Relaxed structures from a DFT study of interstitial Cu in BeO (P63mc)

They can include metastable forms and reference structures, such as a clean host or a free molecule. Learned potentials proposed many of the starting structures, and made any amorphous part.

A periodic cell (Be52CuO52, net moment 1 μB), relaxed in r2SCAN with forces of up to 0.16 eV/Å left:
105
Lattice="6.7271 6.991 0 -2.6908 9.3213 0 4.0363 2.3303 8.741" pbc="T T T"
Be 1.34 3.899 0.006
Be -1.342 8.534 0.015
Be 0.004 10.894 0.004
Be -0.045 1.574 0.058
O 1.341 3.893 1.649
O 4.044 3.892 1.646
O 0.056 6.246 1.556
O 2.713 6.216 1.628
O 5.371 6.236 1.601
O 1.357 8.545 1.619
O 4.031 8.542 1.615
O -1.316 8.551 1.626
O 5.383 10.832 1.566
O 0.008 10.89 1.642
O 2.69 10.874 1.632
O 4.045 13.208 1.642
O 6.715 8.544 1.671
Be 1.332 10.086 2.138
Be 4.046 10.089 2.127
Be 5.491 12.379 2.058
Be 4.035 14.847 2.138
Be 2.689 3.119 2.182
Be 1.372 5.447 2.173
Be 4.053 5.444 2.169
Be 0.019 7.764 2.153
Be 2.699 7.766 2.16
Be 5.367 7.78 2.186
Be -1.336 10.112 2.183
Be 6.724 10.098 2.205
Be 2.689 12.425 2.179
O 5.863 12.203 3.572
O 4.02 15.114 3.722
O 2.671 3.114 3.83
O 1.486 5.44 3.825
O 4.078 5.44 3.826
O 0.025 7.758 3.805
O 2.7 7.768 3.819
O 5.345 7.815 3.829
O 8.111 7.815 3.828
O 1.3 10.036 3.796
O 6.748 10.036 3.841
O 4.016 10.067 3.771
O 2.506 12.314 3.842
Cu 4.556 13.415 4.009
Be 2.617 10.731 4.195
Be 1.335 3.877 4.346
Be 1.343 8.51 4.344
Be 4.033 8.555 4.349
Be 5.376 10.912 4.346
Be 6.861 13.17 4.324
Be 5.405 15.61 4.349
Be 3.98 3.898 4.365
Be 2.75 6.222 4.361
Be 5.371 6.274 4.362
Be 6.731 8.54 4.357
Be -0.002 10.896 4.352
Be 3.516 12.216 5.123
O 3.994 3.901 6.046
O 2.694 6.233 6.016
O 5.37 6.228 6.014
O 6.737 8.53 6.013
O 1.348 8.56 5.999
O 4.028 8.565 6.008
O 9.426 8.553 6.011
O 5.409 10.853 6.04
O 8.063 10.877 6.006
O 2.722 10.957 5.976
O 6.72 13.201 5.991
O 5.377 15.523 6.007
O 3.89 13.194 6.296
Be 2.69 7.78 6.542
Be 5.387 7.776 6.538
Be 8.071 7.759 6.541
Be 1.329 10.101 6.535
Be 4.07 10.097 6.549
Be 6.74 10.082 6.542
Be 8.068 12.428 6.533
Be 6.722 14.753 6.536
Be 2.653 3.118 6.551
Be 4.026 5.465 6.554
Be 5.383 12.423 6.564
Be 4.008 14.786 6.581
Be 2.529 12.512 6.792
O 4.042 5.436 8.195
O 6.728 5.469 8.234
O 2.693 7.777 8.184
O 5.391 7.772 8.177
O 8.079 7.767 8.182
O 4.032 10.119 8.173
O 6.732 10.09 8.189
O 9.409 10.104 8.195
O 5.392 12.432 8.219
O 8.067 12.426 8.173
O 6.731 14.762 8.187
O 8.082 17.096 8.177
O 2.633 12.428 8.319
Be 6.736 8.543 8.726
Be 4.059 8.559 8.691
Be 9.409 8.551 8.716
Be 5.392 10.875 8.719
Be 8.061 10.873 8.719
Be 6.733 13.209 8.725
Be 9.415 13.197 8.695
Be 5.39 15.546 8.74
Be 8.072 15.536 8.729

A periodic cell (Be52CuO52, net moment 1 μB), relaxed in r2SCAN with forces of up to 0.21 eV/Å left:
105
Lattice="6.7271 6.991 0 -2.6908 9.3213 0 4.0363 2.3303 8.741" pbc="T T T"
Be 0.006 6.252 0.015
Be 0.038 10.858 0.031
Be 5.38 10.893 0.012
Be 1.397 13.197 0
O 1.374 3.916 1.641
O 2.67 6.267 1.601
O -1.307 8.577 1.604
O 1.361 8.577 1.625
O 4.006 8.617 1.554
O 6.793 8.587 1.599
O 2.697 10.91 1.639
O 1.368 13.191 1.622
O 4.053 13.198 1.603
O -0.005 6.245 1.658
O 0.022 10.874 1.663
O 5.391 10.887 1.654
O 5.364 6.262 1.754
Be 5.399 8.01 2.011
Be 3.893 5.361 2.053
Be 2.692 7.816 2.142
Be 2.699 3.104 2.174
Be 1.337 5.462 2.167
Be 0.038 7.793 2.178
Be -1.317 10.103 2.172
Be 1.367 10.122 2.184
Be 6.769 10.139 2.172
Be 4.029 10.151 2.178
Be 5.401 12.432 2.192
Be 2.719 12.454 2.177
Be 4.163 14.716 2.174
Be 4.97 6.524 3.375
O 5.296 8.086 3.585
O 3.849 5.427 3.652
O 4.497 14.512 3.687
O 2.712 3.112 3.829
O 1.341 5.452 3.821
O 0.151 7.783 3.825
O 2.733 7.8 3.803
O 8.105 7.758 3.816
O 1.374 10.131 3.834
O 6.779 10.102 3.823
O 4.011 10.18 3.83
O 5.46 12.349 3.831
O 2.717 12.485 3.827
Be 4.053 3.94 4.337
Be 6.725 8.534 4.321
Be 5.547 15.514 4.335
Be 1.369 3.898 4.352
Be 2.655 6.24 4.356
Be 1.415 8.581 4.366
Be 4.018 8.646 4.352
Be 0.018 10.893 4.357
Be 2.694 10.936 4.367
Be 5.422 10.854 4.357
Be 4.14 13.144 4.357
Be 6.755 13.206 4.356
Cu 6.018 6.132 4.85
O 4.055 3.924 6.003
O 2.724 6.234 6.002
O 6.74 8.537 6.006
O 1.394 8.571 6.019
O 4.066 8.567 6
O 9.435 8.562 6.016
O 2.702 10.904 6.018
O 5.408 10.871 6.009
O 8.1 10.887 6.01
O 4.082 13.198 6.035
O 6.754 13.217 6.011
O 5.433 15.535 6.044
Be 2.716 3.124 6.536
O 5.411 6.197 6.55
Be 2.733 7.784 6.548
Be 8.096 7.774 6.547
Be 4.055 10.12 6.545
Be 6.748 10.102 6.522
Be 5.42 12.42 6.548
Be 2.714 12.457 6.541
Be 8.098 12.45 6.529
Be 6.782 14.766 6.545
Be 4.032 5.448 6.628
Be 5.387 7.797 6.623
Be 1.364 10.121 6.553
Be 4.119 14.699 6.724
O 2.72 7.786 8.196
O 8.091 7.783 8.222
O 4.048 10.126 8.19
O 6.744 10.121 8.162
O 9.432 10.106 8.209
O 5.414 12.432 8.198
O 2.717 12.457 8.186
O 8.082 12.462 8.17
O 6.765 14.769 8.185
O 8.078 17.117 8.218
O 3.988 5.432 8.272
O 6.814 5.403 8.312
O 5.388 7.854 8.267
Be 4.071 3.906 8.718
Be 5.396 6.238 8.683
Be 6.727 8.592 8.719
Be 9.426 8.566 8.73
Be 2.716 10.907 8.716
Be 5.401 10.891 8.718
Be 8.063 10.919 8.674
Be 6.746 13.223 8.729
Be 8.1 15.541 8.718

A periodic cell (Be52CuO52, charge -1), relaxed in r2SCAN with forces of up to 0.19 eV/Å left:
105
Lattice="6.7271 6.991 0 -2.6908 9.3213 0 4.0363 2.3303 8.741" pbc="T T T"
Be 0.032 6.226 0.009
Be -1.272 8.521 0.035
Be 5.431 10.844 0.009
Be 4.202 13.074 0.257
O 1.351 3.916 1.616
O 4.071 3.912 1.623
O 5.401 6.237 1.626
O 1.364 8.574 1.65
O 4.048 8.563 1.631
O 6.735 8.561 1.612
O 0.017 10.91 1.63
O 2.7 10.895 1.643
O 0.007 6.235 1.666
O 2.69 6.248 1.651
O -1.292 8.572 1.677
O 5.412 10.874 1.655
O 4.071 13.139 1.791
Be 2.707 3.166 2.128
Be -1.347 10.115 2.148
Be 1.364 5.465 2.181
Be 4.06 5.481 2.154
Be 0.025 7.795 2.203
Be 2.705 7.793 2.182
Be 5.396 7.776 2.166
Be 1.35 10.118 2.189
Be 4.061 10.103 2.174
Be 6.756 10.101 2.181
Be 2.685 12.437 2.216
Be 4.053 14.782 2.166
Be 5.431 12.407 2.255
O 2.709 3.217 3.72
O 8.026 7.769 3.739
O 1.353 5.485 3.822
O 4.05 5.481 3.809
O 0.011 7.791 3.841
O 2.699 7.8 3.825
O 5.374 7.791 3.806
O 1.342 10.13 3.842
O 4.069 10.11 3.798
O 6.75 10.127 3.816
O 2.689 12.471 3.824
O 4.037 14.786 3.819
O 5.405 12.437 3.866
Be -0.122 10.989 4.232
Be 4.037 3.929 4.335
Be 2.756 10.925 4.338
Be 5.371 15.583 4.332
Be 1.349 3.922 4.371
Be 2.707 6.243 4.359
Be 5.389 6.255 4.351
Be 1.358 8.563 4.403
Be 4.045 8.566 4.367
Be 6.728 8.572 4.42
Be 5.408 10.882 4.388
Be 4.045 13.244 4.365
Be 6.739 13.224 4.367
O 8.86 8.961 5.667
O 2.972 11.052 5.909
O 4.044 3.928 5.986
O 2.73 6.203 6.014
O 5.377 6.247 6.008
O 1.377 8.318 6.045
O 3.99 8.57 6.019
O 6.544 8.628 5.992
O 5.409 10.917 6.022
O 8.007 11.054 6.019
O 6.695 13.211 6.012
O 4.067 13.302 6.016
O 5.373 15.556 5.968
Cu 1.192 10.73 6.224
Be 6.65 14.703 6.433
Be 2.58 3.241 6.493
Be 4.06 5.452 6.533
Be 5.369 7.814 6.54
Be 4.079 10.127 6.543
Be 6.726 10.109 6.526
Be 5.373 12.444 6.537
Be 2.757 12.5 6.536
Be 4.044 14.841 6.532
Be 2.739 7.723 6.565
Be 8.515 7.741 6.627
Be 8.065 12.509 6.557
Be 7.597 16.231 7.322
O 4.067 5.428 8.188
O 6.747 5.463 8.195
O 2.751 7.716 8.248
O 5.374 7.786 8.206
O 4.094 10.108 8.204
O 6.738 10.135 8.203
O 9.418 10.13 8.168
O 2.712 12.419 8.197
O 5.402 12.468 8.2
O 8.087 12.468 8.217
O 6.794 14.838 8.195
O 8.002 7.801 8.258
Be 9.447 8.52 8.615
O 8.247 16.895 8.575
Be 4.048 3.876 8.71
Be 5.392 6.242 8.718
Be 6.711 8.58 8.722
Be 5.412 10.901 8.734
Be 8.078 10.885 8.727
Be 4.048 13.23 8.726
Be 6.746 13.222 8.739
Be 5.374 15.595 8.739

A periodic cell (Be52CuO52, charge -3), relaxed in r2SCAN with forces of up to 0.11 eV/Å left:
105
Lattice="6.7271 6.991 0 -2.6908 9.3213 0 4.0363 2.3303 8.741" pbc="T T T"
Be -0.042 6.219 0.037
Be 5.327 6.237 0.039
Be 4 8.556 0.02
Be -0.078 10.863 0.037
Be 2.628 10.887 0.044
Be 5.323 10.87 0.036
Be 3.959 13.178 0.016
Be -0.049 1.56 0.062
Be 1.269 3.882 0.072
Be 2.638 6.24 0.059
O -1.546 8.472 1.503
O 1.464 8.5 1.481
O -0.059 6.2 1.631
O 6.597 8.608 1.623
O -0.038 10.898 1.615
O 3.959 13.171 1.645
O 1.281 3.879 1.682
O 3.98 3.879 1.672
O 2.643 6.21 1.681
O 5.291 6.234 1.65
O 4.013 8.55 1.656
O 2.646 10.846 1.679
O 5.319 10.898 1.667
Be 0.052 7.887 2.12
Be 2.634 3.077 2.192
Be 3.977 5.421 2.201
Be 2.694 7.747 2.205
Be 5.387 7.791 2.184
Be 1.065 9.88 2.232
Be 3.978 10.104 2.193
Be 6.673 10.076 2.202
Be 2.619 12.372 2.185
Be 5.335 12.463 2.19
Be 3.926 14.731 2.165
Be 1.284 5.447 2.278
Be -1.012 9.747 2.394
O 0.788 7.443 3.606
Be 0.091 8.83 3.715
O 3.661 14.623 3.734
O 1.453 5.263 3.831
O 5.317 12.482 3.832
O 2.708 3.067 3.862
O 3.966 5.402 3.855
O 2.972 7.744 3.882
O 5.424 7.774 3.856
O 7.999 8.063 3.851
O 4.031 10.113 3.869
O 6.649 10.158 3.861
O 2.618 12.348 3.86
O 1.345 9.974 3.97
Be 1.327 3.858 4.369
Be 4 3.865 4.369
Be 2.645 6.14 4.353
Be 5.275 6.207 4.368
Be 4.159 8.569 4.406
Be 6.692 8.61 4.382
Be 2.668 10.842 4.396
Be 5.366 10.959 4.371
Be 3.952 13.217 4.361
Be 6.418 13.652 4.433
Be 1.705 8.357 4.518
Be -0.085 10.916 4.462
Cu 5.184 15.411 4.565
O 3.99 3.886 6.039
O 2.646 6.213 6.041
O 5.341 10.912 6.034
O 8.041 10.87 6.041
O 6.682 13.213 6.048
O 5.3 6.224 6.052
O 1.399 8.515 6.089
O 9.371 8.55 6.087
O 4.037 8.56 6.065
O 6.67 8.581 6.06
O 2.657 10.873 6.05
O 3.961 13.223 6.05
Be 6.593 14.824 6.392
Be 8.009 12.447 6.545
O 5.202 15.618 6.53
Be 2.65 3.119 6.59
Be 3.974 5.438 6.579
Be 2.694 7.742 6.63
Be 5.36 7.774 6.598
Be 1.302 10.078 6.568
Be 4.011 10.112 6.575
Be 6.693 10.121 6.555
Be 2.639 12.433 6.575
Be 5.336 12.474 6.562
Be 6.612 5.446 6.68
Be 7.992 7.823 6.679
O 3.972 5.449 8.218
O 2.66 7.76 8.237
O 5.346 7.77 8.238
O 3.994 10.101 8.194
O 6.708 10.104 8.174
O 9.376 10.11 8.214
O 2.623 12.422 8.197
O 5.322 12.445 8.19
O 8.022 12.429 8.219
O 7.984 17.061 8.178
O 6.592 5.407 8.305
O 8.014 7.845 8.316
O 6.689 14.741 8.268
Be 2.59 10.863 8.707
Be 5.377 10.888 8.677
Be 5.326 15.529 8.706

A periodic cell (Be52CuO52, charge +2, net moment 1 μB), relaxed in r2SCAN with forces of up to 0.21 eV/Å left:
105
Lattice="6.7271 6.991 0 -2.6908 9.3213 0 4.0363 2.3303 8.741" pbc="T T T"
Be -0.028 1.572 0.008
Be 1.355 8.54 0.008
Be 0.002 10.899 0.005
Be 2.715 10.893 0.005
O 1.359 3.89 1.627
O 4.045 3.902 1.628
O 0.02 6.21 1.624
O 2.697 6.227 1.626
O 5.356 6.257 1.59
O 1.337 8.538 1.634
O 6.723 8.544 1.634
O -1.327 8.572 1.613
O 4.017 8.566 1.628
O 0.006 10.894 1.629
O 2.692 10.88 1.64
O 5.391 10.852 1.613
O 4.057 13.236 1.702
Be 1.32 10.085 2.133
Be 4.035 10.103 2.128
Be 6.763 10.082 2.134
Be 2.664 12.427 2.148
Be 5.453 12.379 2.089
Be 4.016 14.896 2.087
Be 2.703 3.124 2.167
Be 1.375 5.44 2.161
Be 4.039 5.458 2.156
Be -0.006 7.762 2.156
Be 2.686 7.771 2.166
Be 5.358 7.802 2.162
Be -1.335 10.125 2.162
O 3.981 15.142 3.723
O 2.708 3.123 3.821
O 1.395 5.437 3.819
O 4.055 5.455 3.817
O -0.044 7.735 3.82
O 2.676 7.778 3.824
O 8.103 7.819 3.816
O 5.332 7.855 3.821
O 6.796 10.046 3.794
O 1.29 10.051 3.795
O 4.024 10.137 3.838
O 5.595 12.232 3.769
O 2.605 12.34 3.814
Cu 4.264 13.418 4.031
Be 5.505 10.735 4.235
Be 2.566 10.797 4.189
Be 1.382 3.885 4.343
Be 6.739 8.531 4.342
Be -0.007 10.909 4.349
Be 4.027 3.905 4.357
Be 2.711 6.22 4.351
Be 5.318 6.325 4.357
Be 1.322 8.516 4.351
Be 4.003 8.554 4.364
Be 6.82 13.179 4.365
Be 5.407 15.643 4.356
Be 3.992 11.697 5.423
O 4.018 3.91 6.016
O 2.693 6.225 6.009
O 5.385 6.218 6.003
O 4.025 8.534 6.02
O 1.345 8.563 6.005
O 6.719 8.559 5.998
O 9.429 8.559 6.004
O 2.746 10.922 5.984
O 5.294 10.918 5.967
O 8.053 10.883 5.998
O 6.747 13.216 6.017
O 5.378 15.539 5.997
O 4.049 13.124 6.096
Be 2.669 3.122 6.544
Be 4.029 5.467 6.549
Be 8.069 7.781 6.542
Be 2.675 7.757 6.554
Be 5.391 7.762 6.551
Be 4.031 9.97 6.643
Be 1.304 10.089 6.551
Be 6.769 10.076 6.551
Be 8.099 12.431 6.551
Be 4.035 14.806 6.558
Be 6.735 14.783 6.551
Be 2.557 12.518 6.673
Be 5.504 12.494 6.67
O 4.042 5.445 8.189
O 6.734 5.442 8.18
O 2.687 7.775 8.206
O 5.385 7.771 8.185
O 8.069 7.778 8.173
O 4.038 10.097 8.204
O 6.715 10.108 8.169
O 9.406 10.118 8.179
O 2.674 12.444 8.223
O 5.402 12.435 8.23
O 8.073 12.437 8.188
O 6.738 14.775 8.202
O 8.08 17.105 8.183
Be 5.387 6.221 8.725
Be 4.049 8.529 8.735
Be 6.727 8.548 8.723
Be 9.397 8.571 8.702
Be 2.693 10.887 8.736
Be 8.064 10.887 8.721
Be 9.423 13.199 8.709
Be 5.384 15.554 8.725
Be 8.08 15.553 8.726

A periodic cell (Be112CuO112, charge +1), relaxed in r2SCAN:
225
Lattice="-1.3454 11.6517 -4.3705 -9.4179 6.991 4.3705 9.4179 -2.3303 8.741" pbc="T T T"
Cu -1.897 11.326 -3.715
O -1.348 8.555 -2.717
O 0.016 10.869 -2.714
O -4.026 13.198 -2.714
O -2.758 10.837 -2.224
Be -1.352 10.022 -2.013
Be -2.757 12.46 -2.013
O 0.011 3.146 -0.553
O -1.345 5.444 -0.537
O -2.691 7.773 -0.524
O 0.001 7.762 -0.532
O 1.354 10.098 -0.53
O -5.374 12.425 -0.523
O -6.719 14.755 -0.537
O -4.098 10.06 -0.433
O -1.299 10.064 -0.424
O -2.694 12.485 -0.422
Be 0.054 1.659 -0.049
Be -1.352 3.905 0
Be -2.689 6.218 0.002
Be 0.002 6.216 0.002
Be -4.046 8.527 0.039
Be 1.34 8.544 0.002
Be -5.401 10.871 0.038
Be -2.706 10.863 0.012
Be 0.022 10.873 0.043
Be -6.722 13.203 -0.002
Be -4.053 13.226 0.05
Be -8.058 15.519 -0.004
Be -1.337 8.518 0.052
O -4.03 3.881 1.65
O -5.364 6.212 1.645
O -6.714 8.551 1.643
O 3.997 8.553 1.612
O -8.067 10.888 1.643
O 2.69 10.879 1.648
O -9.419 13.21 1.647
O -6.73 13.21 1.648
O -8.073 15.537 1.646
O 0.004 1.57 1.658
O -1.343 3.884 1.651
O 1.346 3.888 1.651
O -2.683 6.21 1.654
O 0.003 6.211 1.654
O 2.689 6.216 1.65
O -4.032 8.529 1.68
O -1.345 8.527 1.683
O 1.334 8.545 1.652
O -5.391 10.882 1.678
O -2.691 10.871 1.67
O 0.011 10.88 1.677
O -4.049 13.215 1.684
O -1.332 13.214 1.682
O -5.382 15.538 1.653
Be 1.369 0.789 2.216
Be -2.689 3.113 2.19
Be 0.002 3.128 2.2
Be 2.689 3.106 2.189
Be -4.021 5.435 2.183
Be -1.341 5.439 2.189
Be 1.344 5.44 2.189
Be 4.018 5.41 2.181
Be -5.372 7.765 2.189
Be -2.689 7.758 2.206
Be -0.002 7.761 2.199
Be 2.658 7.768 2.184
Be -6.726 10.105 2.188
Be -4.036 10.095 2.192
Be -1.344 10.094 2.194
Be 1.347 10.099 2.194
Be 4.023 10.109 2.17
Be -8.071 12.439 2.181
Be -5.393 12.43 2.196
Be -2.69 12.423 2.183
Be 0.013 12.429 2.196
Be -9.415 14.755 2.188
Be -6.729 14.757 2.178
Be -4.04 14.764 2.189
Be -8.053 17.079 2.195
Be 6.63 8.488 3.367
O 5.326 7.734 3.722
O 4.036 0.779 3.834
O -2.69 3.113 3.843
O 0.006 3.116 3.846
O 2.69 3.106 3.837
O 5.383 3.112 3.832
O -6.686 5.427 3.816
O -4.022 5.436 3.836
O -1.338 5.434 3.841
O 1.35 5.438 3.838
O 4.036 5.433 3.829
O -8.053 7.778 3.806
O -5.379 7.765 3.84
O 0.006 7.763 3.844
O 2.691 7.77 3.832
O -6.73 10.1 3.839
O -4.038 10.095 3.844
O -1.341 10.095 3.844
O 1.357 10.094 3.84
O 4.047 10.095 3.824
O -8.07 12.437 3.833
O -5.392 12.427 3.838
O -2.69 12.421 3.83
O 0.014 12.423 3.837
O -6.734 14.76 3.826
O 1.344 0.775 3.851
O -2.687 7.762 3.851
O -4.036 14.764 3.853
Be -7.953 6.207 4.32
Be -4.04 13.182 4.338
Be -1.339 13.18 4.337
Be -5.406 15.548 4.337
Be 4.036 -0.771 4.368
Be 0.012 1.574 4.415
Be 2.695 1.556 4.375
Be 5.379 1.562 4.363
Be -4.031 3.886 4.371
Be -1.343 3.886 4.379
Be 1.351 3.889 4.375
Be 4.036 3.882 4.368
Be -5.348 6.215 4.369
Be -2.679 6.212 4.374
Be 0.004 6.213 4.373
Be 2.692 6.214 4.368
Be 5.38 6.206 4.369
Be -4.03 8.543 4.373
Be -1.34 8.542 4.372
Be 1.347 8.542 4.373
Be 4.031 8.546 4.37
Be -6.703 8.557 4.372
Be -8.057 10.902 4.373
Be -5.38 10.872 4.37
Be -2.689 10.865 4.366
Be 0.008 10.866 4.368
Be 2.695 10.873 4.37
Be -6.73 13.211 4.368
O 6.705 -0.75 5.976
O 2.697 1.555 6.02
O 5.38 1.564 6.015
O -1.344 3.884 6.035
O 1.349 3.885 6.026
O 4.038 3.885 6.016
O 6.727 3.893 6.017
O -5.379 6.214 6.016
O -2.686 6.213 6.026
O 0.002 6.213 6.025
O 2.695 6.216 6.017
O 5.376 6.218 6.018
O -6.727 8.543 6.02
O -4.037 8.542 6.021
O -1.343 8.545 6.02
O 1.35 8.543 6.02
O 4.039 8.536 6.019
O -5.388 10.864 6.02
O -2.69 10.869 6.018
O 0.01 10.866 6.019
O 2.702 10.87 6.02
O -4.05 13.169 5.984
O -1.333 13.171 5.978
O 1.354 13.199 6.016
O -2.702 15.53 6.091
Be -4.196 14.668 6.44
Be -1.22 14.688 6.424
Be 6.716 0.804 6.545
Be 2.699 3.105 6.548
Be -4.035 5.441 6.545
Be -1.341 5.441 6.549
Be 1.354 5.442 6.543
Be -2.688 7.773 6.546
Be 0.002 7.773 6.545
Be -2.69 12.409 6.539
Be 0.018 12.404 6.546
Be 4.039 0.781 6.553
Be 0.006 3.112 6.56
Be 5.382 3.115 6.552
Be 8.071 3.119 6.552
Be 4.035 5.432 6.553
Be 6.718 5.44 6.564
Be -5.376 7.767 6.556
Be 2.687 7.767 6.554
Be -4.036 10.093 6.553
Be -1.341 10.095 6.551
Be 1.353 10.093 6.553
Be 4.037 10.088 6.565
Be 2.703 12.421 6.553
Be 5.322 7.732 6.654
O 8.053 -1.467 8.05
O -1.279 14.697 8.048
O 4.046 0.773 8.204
O 6.728 0.785 8.201
O -0.002 3.114 8.227
O 2.702 3.1 8.196
O 5.388 3.108 8.203
O -4.04 5.444 8.191
O -1.344 5.436 8.219
O 1.355 5.442 8.191
O 4.036 5.427 8.206
O -2.692 7.78 8.193
O -0.001 7.779 8.194
O 2.683 7.771 8.207
O -1.345 10.105 8.202
O 1.35 10.101 8.203
O -2.69 12.436 8.194
O 0.008 12.423 8.201
Be 6.711 -0.761 8.733
Be 2.702 1.548 8.732
Be 5.383 1.56 8.739
Be -1.349 3.885 8.702
Be 1.374 3.893 8.703
Be 4.046 3.882 8.732
Be -2.708 6.234 8.704
Be 0.021 6.233 8.7
Be 2.703 6.22 8.73
Be -1.347 8.554 8.727
Be 1.348 8.551 8.731
Be -2.692 10.876 8.737
Be 0.005 10.87 8.737
Be -1.34 13.181 8.731
O 1.385 3.893 10.35
O 0.027 6.242 10.348
O -1.347 8.553 10.383
Be -1.343 5.581 10.796
Be 2.734 3.097 10.899
Be 1.371 5.452 10.886
Be 0.012 7.808 10.898
